Relaxed structures: Ba2ScTaO6

In Ba2ScTaO6, a fraction x of the Ba atoms was replaced by Ca. Every composition used one cell of 10 atoms with 2 of these sites, and the atoms and the lattice relaxed.

Ba2ScTaO6 (Fm-3m), relaxed in rSCAN (GPAW):
{"group": "Fm-3m", "cell": {"a": 8.239}, "sites": [["Ba", "8c", 0.25, 0.25, 0.25], ["O", "24e", 0, 0, 0.2572], ["Sc", "4a", 0, 0, 0], ["Ta", "4b", 0, 0, 0.5]]}

BaCaScTaO6 (F-43m), unstable to distortion according to a learned potential, relaxed in PBEsol (Quantum ESPRESSO):
{"group": "F-43m", "cell": {"a": 8.1}, "sites": [["Ba", "4c", 0.25, 0.25, 0.25], ["Ca", "4d", 0.25, 0.25, 0.75], ["O", "24f", 0, 0, 0.2555], ["Sc", "4a", 0, 0, 0], ["Ta", "4b", 0, 0, 0.5]]}

BaCaScTaO6 (F-43m), unstable to distortion according to a learned potential, relaxed in LDA (GPAW):
{"group": "F-43m", "cell": {"a": 8.019}, "sites": [["Ba", "4d", 0.25, 0.25, 0.75], ["Ca", "4c", 0.25, 0.25, 0.25], ["O", "24f", 0, 0, 0.2553], ["Sc", "4a", 0, 0, 0], ["Ta", "4b", 0, 0, 0.5]]}

BaCaScTaO6 (F-43m), unstable to distortion according to a learned potential, relaxed in rSCAN (GPAW):
{"group": "F-43m", "cell": {"a": 8.126}, "sites": [["Ba", "4d", 0.25, 0.25, 0.75], ["Ca", "4c", 0.25, 0.25, 0.25], ["O", "24f", 0, 0, 0.256], ["Sc", "4a", 0, 0, 0], ["Ta", "4b", 0, 0, 0.5]]}

Ca2ScTaO6 (Fm-3m), unstable to distortion according to a learned potential, relaxed in LDA (GPAW):
{"group": "Fm-3m", "cell": {"a": 7.901}, "sites": [["Ca", "8c", 0.25, 0.25, 0.25], ["O", "24e", 0, 0, 0.2542], ["Sc", "4a", 0, 0, 0], ["Ta", "4b", 0, 0, 0.5]]}

Ca2ScTaO6 (Fm-3m), unstable to distortion according to a learned potential, relaxed in rSCAN (GPAW):
{"group": "Fm-3m", "cell": {"a": 7.998}, "sites": [["Ca", "8c", 0.25, 0.25, 0.25], ["O", "24e", 0, 0, 0.2547], ["Sc", "4a", 0, 0, 0], ["Ta", "4b", 0, 0, 0.5]]}
